Relaxed structures: MgMnSe2

Hydrostatic pressure was applied to MgMnSe2. The atoms and the lattice relaxed at each pressure.

MgMnSe2 (P-4m2), spin-polarized, relaxed in WC (GPAW):
{"group": "P-4m2", "cell": {"a": 4.171, "c": 5.822}, "sites": [["Mg", "1a", 0, 0, 0], ["Mn", "1c", 0.5, 0.5, 0.5], ["Se", "2g", 0, 0.5, 0.7419]]}

MgMnSe2 (P-4m2), spin-polarized, relaxed in LDA (SIESTA):
{"group": "P-4m2", "cell": {"a": 4.149, "c": 5.773}, "sites": [["Mg", "1a", 0, 0, 0], ["Mn", "1c", 0.5, 0.5, 0.5], ["Se", "2g", 0, 0.5, 0.7402]]}

MgMnSe2 (P-4m2), at 1.5 GPa, spin-polarized, relaxed in PBEsol (VASP):
{"group": "P-4m2", "cell": {"a": 4.132, "c": 5.763}, "sites": [["Mg", "1a", 0, 0, 0], ["Mn", "1c", 0.5, 0.5, 0.5], ["Se", "2g", 0, 0.5, 0.742]]}

MgMnSe2 (P-4m2), at 1.5 GPa, spin-polarized, relaxed in LDA (SIESTA):
{"group": "P-4m2", "cell": {"a": 4.119, "c": 5.708}, "sites": [["Mg", "1a", 0, 0, 0], ["Mn", "1c", 0.5, 0.5, 0.5], ["Se", "2g", 0, 0.5, 0.7406]]}

MgMnSe2 (P-4m2), at 3 GPa, spin-polarized, relaxed in PBEsol (VASP):
{"group": "P-4m2", "cell": {"a": 4.105, "c": 5.698}, "sites": [["Mg", "1a", 0, 0, 0], ["Mn", "1c", 0.5, 0.5, 0.5], ["Se", "2g", 0, 0.5, 0.7422]]}

MgMnSe2 (P-4m2), at 3 GPa, spin-polarized, relaxed in LDA (SIESTA):
{"group": "P-4m2", "cell": {"a": 4.096, "c": 5.639}, "sites": [["Mg", "1a", 0, 0, 0], ["Mn", "1c", 0.5, 0.5, 0.5], ["Se", "2g", 0, 0.5, 0.7408]]}

MgMnSe2 (P-4m2), at 6 GPa, spin-polarized, relaxed in PBEsol (VASP):
{"group": "P-4m2", "cell": {"a": 4.069, "c": 5.556}, "sites": [["Mg", "1a", 0, 0, 0], ["Mn", "1c", 0.5, 0.5, 0.5], ["Se", "2g", 0, 0.5, 0.7425]]}

MgMnSe2 (P-4m2), at 6 GPa, spin-polarized, relaxed in WC (GPAW):
{"group": "P-4m2", "cell": {"a": 4.079, "c": 5.536}, "sites": [["Mg", "1a", 0, 0, 0], ["Mn", "1c", 0.5, 0.5, 0.5], ["Se", "2g", 0, 0.5, 0.7429]]}

MgMnSe2 (P-4m2), at 6 GPa, spin-polarized, relaxed in LDA (SIESTA):
{"group": "P-4m2", "cell": {"a": 4.093, "c": 5.412}, "sites": [["Mg", "1a", 0, 0, 0], ["Mn", "1c", 0.5, 0.5, 0.5], ["Se", "2g", 0, 0.5, 0.7411]]}
